Relaxed structures: Ag2CdSnS4

In Ag2CdSnS4, one S atom in 16 was replaced by P, As or Bi. All runs used one cell of 32 atoms, in which the atoms and the lattice relaxed.

Ag2CdSnS4 (I-42m), relaxed in r2SCAN+D3(BJ):
{"group": "I-42m", "cell": {"a": 5.706, "c": 11.87}, "sites": [["Ag", "4d", 0, 0.5, 0.25], ["Cd", "2a", 0, 0, 0], ["S", "8i", 0.2398, 0.2398, 0.6215], ["Sn", "2b", 0, 0, 0.5]]}

P substituting for S in Ag2CdSnS4 (I-42m), 1 in 16, relaxed in r2SCAN:
32
Lattice="5.7415 -5.7415 -0.0013 -5.7048 -5.7048 0 0.0197 -5.7244 -11.9778" pbc="T T T"
Sn 2.887 -8.591 -11.96
Cd 0.021 -5.726 -11.949
S -1.433 -12.916 -10.527
S 1.507 -9.976 -10.527
S -4.184 -9.936 -10.512
S -1.474 -7.226 -10.512
Ag -0.001 -14.358 -8.983
Ag 2.948 -11.409 -8.983
Ag -2.862 -11.46 -8.922
Ag 0.05 -8.547 -8.922
S 1.395 -12.804 -7.466
S -1.351 -10.058 -7.457
P 1.467 -7.172 -7.542
S 4.39 -10.095 -7.379
Sn 0.044 -11.453 -5.986
Cd 2.869 -8.574 -5.995
Cd -2.867 -8.543 -5.985
Sn 0.087 -5.792 -6.034
S 1.397 -10.093 -4.515
S -1.365 -7.08 -4.538
S 4.388 -7.102 -4.515
S 1.375 -4.34 -4.538
Ag -0.014 -8.591 -3.03
Ag -2.842 -5.723 -3.001
Ag 2.886 -5.691 -3.03
Ag 0.019 -2.863 -3.001
S 1.516 -7.221 -1.491
S -1.483 -4.222 -1.457
S -1.458 -9.951 -1.418
S -4.212 -7.198 -1.426
Sn 2.879 -8.583 -0.022
Cd 0.027 -5.732 -0.042

P substituting for S in Ag2CdSnS4 (I-42m), 1 in 16, relaxed in PBEsol:
32
Lattice="5.7059 -5.7059 -0.0006 -5.6657 -5.6657 0 0.0207 -5.6865 -11.7394" pbc="T T T"
Sn 2.872 -8.538 -11.724
Cd 0.021 -5.686 -11.71
S -1.398 -12.828 -10.282
S -4.167 -9.88 -10.265
S 1.496 -9.934 -10.282
S -1.452 -7.164 -10.265
Ag 0.014 -14.261 -8.796
Ag -2.813 -11.377 -8.768
Ag 2.929 -11.346 -8.796
Ag 0.045 -8.518 -8.768
P 1.467 -7.133 -7.436
S 1.402 -12.734 -7.347
S -1.354 -9.978 -7.331
S 4.349 -10.015 -7.26
Sn 0.046 -11.378 -5.861
Cd -2.845 -8.486 -5.859
Cd 2.844 -8.509 -5.875
Sn 0.089 -5.755 -5.92
S 1.406 -10.012 -4.386
S 4.346 -7.071 -4.386
S -1.367 -7.039 -4.413
S 1.374 -4.299 -4.413
Ag -0.009 -8.533 -2.972
Ag 2.867 -5.657 -2.972
Ag -2.824 -5.681 -2.935
Ag 0.015 -2.842 -2.935
S 1.492 -7.158 -1.503
S -1.462 -4.204 -1.458
S -1.432 -9.899 -1.429
S -4.195 -7.137 -1.429
Sn 2.856 -8.521 -0.021
Cd 0.027 -5.693 -0.043

P substituting for S in Ag2CdSnS4 (I-42m), 1 in 16, relaxed in r2SCAN+D3(BJ):
32
Lattice="5.7067 -5.7067 -0.0004 -5.6687 -5.6687 0 0.0194 -5.6881 -11.9152" pbc="T T T"
Sn 2.869 -8.538 -11.894
Cd 0.022 -5.69 -11.883
S -1.418 -12.832 -10.466
S -4.159 -9.873 -10.45
S 1.494 -9.919 -10.466
S -1.464 -7.179 -10.45
Ag -0.004 -14.271 -8.935
Ag -2.838 -11.385 -8.88
Ag 2.934 -11.334 -8.935
Ag 0.047 -8.5 -8.88
P 1.463 -7.132 -7.509
S 1.387 -12.725 -7.436
S -1.346 -9.992 -7.42
S 4.362 -10.03 -7.337
Sn 0.044 -11.381 -5.955
Cd -2.851 -8.486 -5.958
Cd 2.85 -8.519 -5.955
Sn 0.091 -5.76 -6.004
S 1.391 -10.029 -4.483
S 4.36 -7.06 -4.483
S -1.359 -7.037 -4.511
S 1.368 -4.31 -4.511
Ag -0.019 -8.54 -3.015
Ag -2.824 -5.689 -2.984
Ag 2.871 -5.65 -3.015
Ag 0.02 -2.844 -2.984
S 1.507 -7.175 -1.494
S -1.471 -4.198 -1.454
S -1.445 -9.893 -1.41
S -4.187 -7.15 -1.42
Sn 2.86 -8.529 -0.022
Cd 0.029 -5.698 -0.047

As substituting for S in Ag2CdSnS4 (I-42m), 1 in 16, relaxed in r2SCAN:
32
Lattice="5.7714 -5.7714 -0.001 -5.7038 -5.7038 0 0.0348 -5.7386 -11.9949" pbc="T T T"
Sn 2.919 -8.623 -11.978
Cd 0.036 -5.74 -11.969
S -1.377 -12.961 -10.55
S 1.553 -10.03 -10.55
S -4.178 -9.932 -10.536
S -1.475 -7.229 -10.536
Ag 0.041 -14.398 -8.977
Ag -2.705 -11.367 -9.022
Ag 2.991 -11.449 -8.977
Ag -0.041 -8.702 -9.022
As 1.513 -7.217 -7.659
S 1.423 -12.831 -7.46
S -1.34 -10.067 -7.389
S 4.43 -10.134 -7.376
Sn 0.08 -11.488 -5.963
Cd 2.918 -8.621 -5.98
Sn 0.103 -5.807 -6.045
Cd -2.88 -8.528 -5.95
S 1.43 -10.121 -4.498
S -1.349 -7.079 -4.531
S 4.418 -7.134 -4.498
S 1.375 -4.355 -4.531
Ag -0.007 -8.615 -3.039
Ag -2.833 -5.729 -2.99
Ag 2.911 -5.697 -3.039
Ag 0.026 -2.87 -2.99
S 1.537 -7.241 -1.51
S -1.436 -9.972 -1.413
S -4.2 -7.207 -1.414
S -1.481 -4.223 -1.444
Cd 0.046 -5.75 -0.063
Sn 2.895 -8.599 -0.035

As substituting for S in Ag2CdSnS4 (I-42m), 1 in 16, relaxed in PBEsol:
32
Lattice="5.7287 -5.7287 -0.003 -5.6698 -5.6698 0 0.0326 -5.7024 -11.7585" pbc="T T T"
Sn 2.897 -8.567 -11.744
Cd 0.03 -5.7 -11.727
S -1.349 -12.876 -10.309
S 1.536 -9.99 -10.309
S -4.169 -9.88 -10.288
S -1.459 -7.171 -10.288
Ag -2.674 -11.294 -8.875
Ag -0.045 -8.666 -8.875
Ag 0.042 -14.305 -8.79
Ag 2.966 -11.381 -8.79
As 1.503 -7.173 -7.559
S 1.422 -12.761 -7.348
S -1.35 -9.99 -7.276
S 4.379 -10.049 -7.256
Cd 2.881 -8.55 -5.861
Sn 0.104 -5.774 -5.923
Sn 0.072 -11.412 -5.848
Cd -2.86 -8.479 -5.831
S 1.427 -10.041 -4.375
S 4.371 -7.096 -4.375
S -1.362 -7.04 -4.403
S 1.37 -4.307 -4.403
Ag -0.007 -8.556 -2.986
Ag 2.886 -5.663 -2.986
Ag -2.823 -5.687 -2.923
Ag 0.018 -2.847 -2.923
S 1.505 -7.175 -1.528
S -1.421 -9.919 -1.427
S -4.193 -7.146 -1.416
S -1.465 -4.205 -1.445
Cd 0.041 -5.711 -0.065
Sn 2.862 -8.532 -0.036

As substituting for S in Ag2CdSnS4 (I-42m), 1 in 16, relaxed in r2SCAN+D3(BJ):
32
Lattice="5.7334 -5.7334 -0.0011 -5.6682 -5.6682 0 0.0336 -5.7019 -11.9333" pbc="T T T"
Sn 2.899 -8.567 -11.912
Cd 0.036 -5.704 -11.903
S -1.363 -12.875 -10.491
S 1.538 -9.973 -10.491
S -4.156 -9.869 -10.474
S -1.468 -7.18 -10.474
Ag -2.68 -11.286 -8.983
Ag -0.051 -8.657 -8.983
Ag 0.033 -14.311 -8.928
Ag 2.975 -11.37 -8.928
As 1.506 -7.174 -7.638
S 1.412 -12.748 -7.432
S 4.398 -10.066 -7.333
S -1.338 -9.998 -7.348
Sn 0.11 -5.779 -6.017
Sn 0.077 -11.414 -5.933
Cd 2.892 -8.56 -5.946
Cd -2.867 -8.469 -5.921
S 1.423 -10.055 -4.468
S 4.387 -7.091 -4.468
S -1.344 -7.035 -4.503
S 1.366 -4.324 -4.503
Ag -0.014 -8.565 -3.027
Ag -2.814 -5.694 -2.972
Ag 2.896 -5.654 -3.027
Ag 0.026 -2.854 -2.972
S 1.525 -7.193 -1.517
S -1.425 -9.911 -1.406
S -4.178 -7.159 -1.409
S -1.472 -4.197 -1.439
Cd 0.047 -5.716 -0.069
Sn 2.872 -8.54 -0.035

Bi substituting for S in Ag2CdSnS4 (I-42m), 1 in 16, spin-polarized, relaxed in r2SCAN:
32
Lattice="5.8394 -5.8394 -0.0064 -5.707 -5.707 0 0.0726 -5.7796 -12.0217" pbc="T T T"
Sn 3.002 -8.709 -12.002
Cd 0.082 -5.789 -11.969
S -1.235 -13.082 -10.588
S 1.668 -10.179 -10.588
S -4.144 -9.944 -10.564
S -1.47 -7.27 -10.564
Ag -2.35 -11.212 -9.283
Ag -0.202 -9.064 -9.283
Ag 0.139 -14.541 -8.944
Ag 3.127 -11.553 -8.944
Bi 1.606 -7.313 -7.94
S 1.485 -12.899 -7.455
S 4.502 -10.209 -7.325
S -1.306 -10.108 -7.316
Sn 0.123 -5.83 -6.024
Sn 0.149 -11.563 -5.939
Cd 2.999 -8.706 -5.914
Cd -2.893 -8.521 -5.914
S 1.48 -10.2 -4.456
S 4.493 -7.187 -4.456
S -1.345 -7.092 -4.501
S 1.385 -4.362 -4.501
Ag -0.007 -8.676 -3.065
Ag 2.969 -5.7 -3.065
Ag -2.832 -5.744 -2.96
Ag 0.037 -2.875 -2.96
S 1.574 -7.281 -1.565
S -1.381 -10.033 -1.384
S -4.179 -7.236 -1.366
S -1.49 -4.217 -1.42
Sn 2.92 -8.627 -0.074
Cd 0.078 -5.785 -0.122

Bi substituting for S in Ag2CdSnS4 (I-42m), 1 in 16, spin-polarized, relaxed in PBEsol:
32
Lattice="5.7985 -5.7985 -0.0056 -5.6733 -5.6733 0 0.0683 -5.7416 -11.7751" pbc="T T T"
Sn 2.973 -8.647 -11.762
Cd 0.074 -5.747 -11.721
S -1.216 -12.995 -10.333
S 1.649 -10.131 -10.333
S -4.134 -9.897 -10.304
S -1.449 -7.213 -10.304
Ag -2.331 -11.137 -9.115
Ag -0.209 -9.016 -9.115
Ag 0.143 -14.44 -8.756
Ag 3.093 -11.49 -8.756
Bi 1.606 -7.279 -7.826
S 1.486 -12.833 -7.34
S 4.459 -10.132 -7.208
S -1.319 -10.027 -7.19
Sn 0.126 -5.8 -5.903
Sn 0.144 -11.49 -5.819
Cd 2.981 -8.654 -5.783
Cd -2.879 -8.468 -5.788
S -1.348 -7.058 -4.373
S 1.385 -4.325 -4.373
S 1.475 -10.117 -4.328
S 4.443 -7.148 -4.328
Ag 0.003 -8.613 -2.994
Ag 2.939 -5.676 -2.994
Ag -2.819 -5.704 -2.899
Ag 0.03 -2.855 -2.899
S 1.533 -7.206 -1.566
S -1.366 -9.981 -1.395
S -4.175 -7.172 -1.379
S -1.477 -4.197 -1.427
Sn 2.888 -8.561 -0.071
Cd 0.061 -5.734 -0.111

Bi substituting for S in Ag2CdSnS4 (I-42m), 1 in 16, spin-polarized, relaxed in r2SCAN+D3(BJ):
32
Lattice="5.8052 -5.8052 -0.0077 -5.6699 -5.6699 0 0.0754 -5.7453 -11.948" pbc="T T T"
Sn 2.989 -8.659 -11.925
Cd 0.089 -5.759 -11.889
S -1.209 -13.005 -10.519
S 1.665 -10.131 -10.519
S -4.114 -9.885 -10.488
S -1.455 -7.225 -10.488
Ag -2.312 -11.141 -9.233
Ag -0.198 -9.028 -9.233
Ag 0.143 -14.467 -8.887
Ag 3.127 -11.482 -8.887
Bi 1.602 -7.272 -7.915
S 1.474 -12.814 -7.427
S 4.473 -10.143 -7.27
S -1.305 -10.035 -7.265
Sn 0.132 -5.802 -5.993
Sn 0.149 -11.489 -5.904
Cd 2.972 -8.642 -5.873
Cd -2.885 -8.455 -5.884
S -1.336 -7.049 -4.472
S 1.379 -4.334 -4.472
S 1.478 -10.136 -4.421
S 4.466 -7.148 -4.421
Ag -0.015 -8.629 -3.049
Ag 2.959 -5.655 -3.049
Ag -2.809 -5.709 -2.94
Ag 0.039 -2.861 -2.94
S 1.562 -7.232 -1.573
S -1.363 -9.977 -1.373
S -4.151 -7.189 -1.36
S -1.482 -4.187 -1.411
Sn 2.897 -8.567 -0.075
Cd 0.078 -5.748 -0.133
